Computed properties of Ir10CuPd (P-6m2)

This crystal was derived from Co5Ag (P-6m2; itself made from Co by substitution) by replacing Ag by Cu, then making a 1 + 1 superlattice of Cu and Pd (0001) planes, then replacing Co by Ir.

Method
PBEsol: plane-wave DFT (Quantum ESPRESSO), gave the structure
MACE-MPA-0: machine-learned potential, relaxed for itself

Computing times, on virtual CPUs of a shared Intel Xeon server
Method | k-points | One run
PBEsol (Quantum ESPRESSO) | 13×13×1 | 5.6 min on 8 CPUs
r2SCAN (GPAW) | 13×13×1 | not given
TM (VASP) | 13×13×1 | not given
MACE-MPA-0 | n/a | under 1 s on 1 CPU
One run is the wall time to compute the 12-atom cell from scratch, at fixed geometry with those k-points, plus any analysis of its bands, orbitals and charges, which differs between methods.

The density of states is a broadened average over interpolated bands, and can be 20% or more from the value at the Fermi level itself.

Structure
The crystal is hexagonal, P-6m2 (No. 187), with a = 2.715 Å, c = 26.281 Å. Its sites are Ir 2i (2/3, 1/3, 0.0868), 2i (2/3, 1/3, 0.4195), 2h (1/3, 2/3, 0.1693), 2h (1/3, 2/3, 0.3365), 2i (2/3, 1/3, 0.2530); Pd 1c (1/3, 2/3, 0); Cu 1d (1/3, 2/3, 1/2).

Properties
Method | Formation energy (eV/atom) | Volume per atom (Å³) | Bulk modulus (GPa) | Density of states within 0.4 eV of E_F (states/eV per atom)
PBEsol | 0.099 | 13.98 | n/a | 1.17
MACE-MPA-0 | 0.085 | 14.34 | 330 | n/a

It has no band gap in PBEsol, and the states at the Fermi level are mainly Ir d.

Stability
At 0 K, MACE-MPA-0 finds no imaginary vibration at the zone centre. In PBEsol it is unstable against its elements.